Magnetic moments of SrNi2In3 (P6/mmm)

The starting structure is that of CaNi2Zn3 (P6/mmm), with Zn replaced by In, and Ca replaced by Sr.

Method
VASP relaxed the atoms and the lattice in PBE, with PBE PAW potentials (Ni_pv, Sr_sv, In_d), a 520 eV cutoff, Gaussian smearing of 0.1 eV and 3×3×6 k-points along the computed cell's own vectors. The spins are collinear and spin–orbit coupling is left out, so no moment has an orbital part. An atom's moment is the part within a sphere round it, so the atoms' moments needn't add up to the cell's.

Computing times, on virtual CPUs of a shared server
Method | k-points | Work | Runs | Total CPU time
PBE (VASP) | 3×3×6 | 1 cell of 18 atoms, relaxed | 4 | 3 h
A total includes any relaxation, mostly from another method's geometry, and further runs for band edges, spin states, other properties or references, whose cells and meshes can differ.

The PBE formation energy is against the pure elements, each relaxed by the same method, and has no fitted corrections. In a test on known compounds, such values lay typically 0.05 eV per atom from measured enthalpies, and over 0.18 in one case of ten. It doesn't show whether the crystal is stable against other compounds.

Structure
The crystal is hexagonal, P6/mmm (No. 191), with a = 10.038 Å, c = 4.367 Å. These and the sites are of the conventional cell, and the computed one has 18 atoms.

Element | Site | Position | Spin moment in PBE (μB)
Ni | 6m | 0.1831, 0.3661, 1/2 | 0.00
Sr | 1b | 0, 0, 1/2 | 0.00
Sr | 2c | 1/3, 2/3, 0 | 0.00
In | 3g | 0, 1/2, 1/2 | 0.00
In | 6j | 0, 0.2917, 0 | 0.00

Results
Net spin moment of the 18-atom cell: PBE gives 0.00 μB
Formation energy: PBE gives −0.234 eV/atom
Volume: PBE gives 21.17 Å³ per atom

In PBE the state given has no atom with a moment of 0.1 μB or more, and no gap or one of under 0.1 eV. Its spins started with sizes of 1.5 μB on Ni. The crystal was first relaxed from a start with parallel spins, and two other patterns of signs were then tried at that geometry. Both ended with much the same moments as the first. An order that wasn't tried may lie lower. The relaxation kept the symmetry of the atoms and their starting spins. Any distortions of under 0.02 Å were then averaged out.